Relaxed structures: SnGe13C2

One point defect at a time was put into SnGe13C2: C vacancy (site 1 of 2); Ge vacancy (site 10 of 13); Ge vacancy (site 13 of 13). The perfect cell has 48 atoms. Its lattice was held, and the atoms relaxed.

SnGe13C2 (Cm), relaxed in r2SCAN:
{"group": "Cm", "cell": {"a": 6.73, "b": 3.886, "c": 25.611, "beta": 95.03}, "sites": [["C", "2a", 0.0009, 0.5, 0.5026], ["C", "2a", 0.2143, 0, 0.643], ["Ge", "2a", 0.0002, 0, 0.0003], ["Ge", "2a", 0.0982, 0, 0.2942], ["Ge", "2a", 0.1233, 0.5, 0.8701], ["Ge", "2a", 0.13, 0, 0.3898], ["Ge", "2a", 0.2214, 0.5, 0.1642], ["Ge", "2a", 0.24, 0, 0.7204], ["Ge", "2a", 0.2535, 0.5, 0.2601], ["Ge", "2a", 0.3414, 0.5, 0.5242], ["Ge", "2a", 0.3448, 0, 0.0343], ["Ge", "2a", 0.3736, 0.5, 0.6209], ["Ge", "2a", 0.3767, 0, 0.1303], ["Ge", "2a", 0.468, 0.5, 0.9043], ["Ge", "2a", 0.4748, 0, 0.4242], ["Sn", "2a", 0.089, 0.5, 0.7672]]}

SnGe13C2 (Cm), relaxed in PBEsol:
{"group": "Cm", "cell": {"a": 6.712, "b": 3.875, "c": 25.636, "beta": 95.01}, "sites": [["C", "2a", 0.0013, 0.5, 0.5034], ["C", "2a", 0.2139, 0, 0.642], ["Ge", "2a", 0.0982, 0, 0.2948], ["Ge", "2a", 0.1233, 0.5, 0.8696], ["Ge", "2a", 0.1302, 0, 0.3902], ["Ge", "2a", 0.2215, 0.5, 0.1646], ["Ge", "2a", 0.2397, 0, 0.7192], ["Ge", "2a", 0.2533, 0.5, 0.2603], ["Ge", "2a", 0.3415, 0.5, 0.5241], ["Ge", "2a", 0.3448, 0, 0.0343], ["Ge", "2a", 0.3734, 0.5, 0.6208], ["Ge", "2a", 0.3767, 0, 0.1302], ["Ge", "2a", 0.4681, 0.5, 0.9041], ["Ge", "2a", 0.4752, 0, 0.4253], ["Ge", "2a", 0.5, 0.5, 0], ["Sn", "2a", 0.089, 0.5, 0.767]]}

A neutral C vacancy (site 1 of 2) in SnGe13C2 (Cm), 48-atom cell, relaxed in r2SCAN:
47
Lattice="0 6.7302 0 -5.8285 3.3651 0 -1.9428 1.1217 25.5121" pbc="T T T"
Ge -5.813 3.356 0
Ge -1.946 3.38 0
Ge -3.9 6.725 0
Ge -3.878 2.239 0.89
Ge -5.837 5.604 0.877
Ge -1.943 5.618 0.877
Ge -5.833 5.606 3.341
Ge -1.943 5.614 3.341
Ge -3.881 2.241 3.361
Ge -1.936 1.118 4.24
Ge -3.886 4.495 4.226
Ge -5.835 7.848 4.226
Ge -1.935 1.117 6.701
Ge -3.885 4.495 6.692
Ge -5.835 7.847 6.692
Ge -5.807 3.352 7.595
Ge -1.962 3.355 7.595
Ge -3.887 6.752 7.595
Ge -5.666 3.272 10.054
Ge -2.103 3.275 10.054
Ge -3.887 6.914 10.054
Ge -5.83 5.607 10.811
Ge -1.942 5.61 10.811
Ge -3.883 2.242 11.749
C -5.827 5.608 12.815
C -1.942 5.607 12.815
Ge -1.755 1.013 13.246
Ge -3.884 4.704 13.248
Ge -6.016 7.742 13.248
Ge -2.225 1.285 15.675
Ge -3.887 4.157 15.675
Ge -5.544 8.018 15.675
C -5.521 3.187 16.345
C -2.259 3.182 16.347
C -3.885 7.095 16.347
Ge -5.745 3.317 18.243
Ge -2.025 3.317 18.241
Ge -3.885 6.826 18.241
Sn -5.828 5.609 19.415
Sn -1.943 5.608 19.415
Sn -3.884 2.243 19.67
Ge -5.829 5.609 22.101
Ge -1.944 5.608 22.101
Ge -3.886 2.243 22.265
Ge -1.917 1.107 23.043
Ge -3.887 4.516 23.043
Ge -5.854 7.838 23.043

A neutral C vacancy (site 1 of 2) in SnGe13C2 (Cm), 48-atom cell, relaxed in PBEsol:
47
Lattice="0 6.7115 0 -5.8123 3.3558 0 -1.9374 1.1186 25.5378" pbc="T T T"
Ge -3.866 2.232 0.893
Ge -5.822 5.587 0.878
Ge -1.937 5.604 0.878
Ge -5.818 5.59 3.338
Ge -1.938 5.599 3.338
Ge -3.87 2.234 3.362
Ge -3.875 4.484 4.241
Ge -5.82 7.826 4.241
Ge -1.93 1.114 4.258
Ge -1.932 1.115 6.715
Ge -3.874 4.478 6.704
Ge -5.815 7.827 6.704
Ge -5.792 3.344 7.628
Ge -1.953 3.347 7.628
Ge -3.875 6.729 7.628
Ge -5.58 3.222 10.088
Ge -2.169 3.224 10.087
Ge -3.876 6.978 10.087
Ge -5.813 5.592 10.808
Ge -1.937 5.594 10.808
Ge -3.875 2.237 11.985
C -5.812 5.593 12.82
C -1.937 5.592 12.82
Ge -1.727 0.997 13.257
Ge -3.874 4.719 13.259
Ge -6.024 7.707 13.259
Ge -2.209 1.276 15.684
Ge -3.876 4.159 15.684
Ge -5.54 7.989 15.684
C -5.524 3.19 16.327
C -2.232 3.186 16.328
C -3.875 7.051 16.328
Ge -5.727 3.306 18.228
Ge -2.02 3.307 18.226
Ge -3.874 6.808 18.226
Sn -5.812 5.592 19.428
Sn -1.937 5.593 19.428
Sn -3.872 2.236 19.68
Ge -5.813 5.594 22.103
Ge -1.939 5.593 22.103
Ge -3.875 2.237 22.274
Ge -1.909 1.102 23.058
Ge -3.877 4.507 23.059
Ge -5.842 7.815 23.059
Ge -7.732 4.464 25.525
Ge -3.878 4.49 25.526
Ge -5.827 7.825 25.526

A neutral Ge vacancy (site 10 of 13) in SnGe13C2 (Cm), 48-atom cell, relaxed in r2SCAN:
47
Lattice="0 6.7302 0 -5.8285 3.3651 0 -1.9428 1.1217 25.5121" pbc="T T T"
Ge -1.909 5.469 0.838
Ge -3.84 8.851 0.83
Ge -5.761 5.466 0.86
Ge -5.84 5.529 3.337
Ge -1.962 5.539 3.323
Ge -3.908 8.913 3.318
Ge -3.9 4.428 4.238
Ge -5.852 7.782 4.22
Ge -1.981 7.794 4.226
Ge -3.958 4.501 6.713
Ge -5.911 7.831 6.702
Ge -2.05 7.858 6.714
Ge -5.92 10.097 7.538
Ge -2.038 3.379 7.641
Ge -3.985 6.737 7.672
Ge -6.024 10.184 9.965
Ge -2.121 3.469 10.125
Ge -4.077 6.817 10.175
Ge -4.128 2.401 11.01
Ge -6.059 5.645 11.032
Ge -2.093 5.739 11.057
C -6.194 5.371 12.964
C -1.848 5.964 12.989
C -4.223 9.165 13.001
Ge -2.149 7.922 13.569
Ge -5.998 8.335 13.604
Ge -4.569 4.447 13.741
Ge -2.207 8.001 16.076
Ge -5.88 8.078 16.085
Ge -5.256 4.717 16.274
C -6.709 6.198 16.556
C -6.581 9.954 16.709
C -4.027 7.86 17.109
Ge -3.819 6.007 17.888
Ge -7.104 6.561 18.483
Sn -7.162 9.271 18.94
Sn -3.787 2.441 19.076
Sn -5.448 4.939 19.778
Ge -1.829 5.439 21.885
Ge -3.757 8.745 21.934
Ge -5.689 5.396 22.332
Ge -5.737 7.733 22.927
Ge -3.681 4.25 22.972
Ge -1.876 7.611 22.977
Ge -5.777 7.73 25.432
Ge -3.797 4.326 25.462
Ge -7.742 11.073 25.455

A neutral Ge vacancy (site 10 of 13) in SnGe13C2 (Cm), 48-atom cell, relaxed in PBEsol:
47
Lattice="0 6.7115 0 -5.8123 3.3558 0 -1.9374 1.1186 25.5378" pbc="T T T"
Ge -1.917 5.445 0.831
Ge -3.84 8.822 0.827
Ge -5.75 5.441 0.856
Ge -5.827 5.504 3.332
Ge -1.961 5.519 3.315
Ge -3.902 8.885 3.313
Ge -3.89 4.411 4.25
Ge -5.84 7.753 4.225
Ge -1.981 7.768 4.236
Ge -3.94 4.489 6.722
Ge -5.89 7.802 6.705
Ge -2.043 7.834 6.724
Ge -5.896 10.064 7.553
Ge -2.026 3.368 7.665
Ge -3.971 6.717 7.7
Ge -6.01 10.167 9.981
Ge -2.111 3.471 10.146
Ge -4.067 6.807 10.2
Ge -4.117 2.408 11.045
Ge -6.044 5.639 11.079
Ge -2.085 5.736 11.098
C -4.179 2.431 13.035
C -6.185 5.325 12.995
C -1.824 5.981 13.017
Ge -2.168 7.926 13.591
Ge -5.972 8.343 13.623
Ge -4.554 4.423 13.765
Ge -2.199 1.274 16.1
Ge -5.858 8.057 16.107
Ge -5.233 4.695 16.294
C -6.674 6.182 16.571
C -6.568 9.927 16.722
C -4.014 7.848 17.117
Ge -3.804 5.998 17.912
Ge -7.046 6.551 18.505
Sn -7.114 9.279 18.939
Sn -3.765 2.442 19.057
Sn -5.409 4.915 19.823
Ge -1.851 5.408 21.845
Ge -3.763 8.707 21.904
Ge -5.688 5.371 22.377
Ge -5.745 7.721 22.931
Ge -3.669 4.215 22.986
Ge -1.901 7.565 22.982
Ge -5.773 7.706 25.435
Ge -3.795 4.303 25.472
Ge -7.735 11.033 25.46
